Relaxed structures: GeBr4

In GeBr4 at 8 GPa, every Ge atom was replaced by Si, Sn or Pb. Each began in the structure of GeBr4, and the atoms and the lattice relaxed at 8 GPa within its symmetry.

GeBr4 (C2/c), at 8 GPa, relaxed in PBEsol+D3 (SIESTA):
{"group": "C2/c", "cell": {"a": 11.034, "b": 4.84, "c": 9.709, "beta": 116.48}, "sites": [["Br", "8f", 0.1341, 0.4762, 0.6822], ["Br", "8f", 0.1348, 0.0196, 0.9555], ["Ge", "4e", 0, 0.2496, 0.25]]}

SiBr4 (C2/c), at 8 GPa, relaxed in PBEsol+D3 (SIESTA):
{"group": "C2/c", "cell": {"a": 10.871, "b": 4.823, "c": 9.672, "beta": 116.61}, "sites": [["Br", "8f", 0.1304, 0.0111, 0.9478], ["Br", "8f", 0.1311, 0.4929, 0.6855], ["Si", "4e", 0, 0.2466, 0.25]]}

SnBr4 (C2/c), at 8 GPa, relaxed in HSE06+D3 (VASP):
{"group": "C2/c", "cell": {"a": 11.517, "b": 5.04, "c": 10.074, "beta": 116.26}, "sites": [["Br", "8f", 0.1354, 0.47, 0.6807], ["Br", "8f", 0.1365, 0.0241, 0.9568], ["Sn", "4e", 0, 0.2518, 0.25]]}

SnBr4 (C2/c), at 8 GPa, relaxed in rVV10 (our DFT code):
{"group": "C2/c", "cell": {"a": 11.526, "b": 5.059, "c": 10.075, "beta": 116.23}, "sites": [["Br", "8f", 0.1368, 0.4589, 0.6786], ["Br", "8f", 0.1387, 0.0291, 0.9612], ["Sn", "4e", 0, 0.2536, 0.25]]}

SnBr4 (C2/c), at 8 GPa, relaxed in r2SCAN+D3(BJ) (our DFT code):
{"group": "C2/c", "cell": {"a": 11.461, "b": 5.041, "c": 10.053, "beta": 116.27}, "sites": [["Br", "8f", 0.1358, 0.4665, 0.6801], ["Br", "8f", 0.1369, 0.0252, 0.9577], ["Sn", "4e", 0, 0.2528, 0.25]]}

SnBr4 (C2/c), at 8 GPa, relaxed in PBEsol+D3 (SIESTA):
{"group": "C2/c", "cell": {"a": 11.302, "b": 4.937, "c": 9.854, "beta": 116.3}, "sites": [["Br", "8f", 0.1372, 0.4487, 0.6769], ["Br", "8f", 0.1405, 0.0335, 0.9649], ["Sn", "4e", 0, 0.2549, 0.25]]}

PbBr4 (C2/c), at 8 GPa, relaxed in HSE06+D3 (VASP):
{"group": "C2/c", "cell": {"a": 11.585, "b": 5.075, "c": 10.043, "beta": 116.14}, "sites": [["Br", "8f", 0.1369, 0.453, 0.6772], ["Br", "8f", 0.1408, 0.0321, 0.964], ["Pb", "4e", 0, 0.2534, 0.25]]}

PbBr4 (C2/c), at 8 GPa, relaxed in rVV10 (our DFT code):
{"group": "C2/c", "cell": {"a": 11.518, "b": 5.213, "c": 9.825, "beta": 115.65}, "sites": [["Br", "8f", 0.1333, 0.4267, 0.6731], ["Br", "8f", 0.1494, 0.0355, 0.979], ["Pb", "4e", 0, 0.2461, 0.25]]}

PbBr4 (C2/c), at 8 GPa, relaxed in r2SCAN+D3(BJ) (our DFT code):
{"group": "C2/c", "cell": {"a": 11.51, "b": 5.101, "c": 9.979, "beta": 116.06}, "sites": [["Br", "8f", 0.1367, 0.445, 0.6759], ["Br", "8f", 0.1424, 0.0339, 0.9673], ["Pb", "4e", 0, 0.2532, 0.25]]}
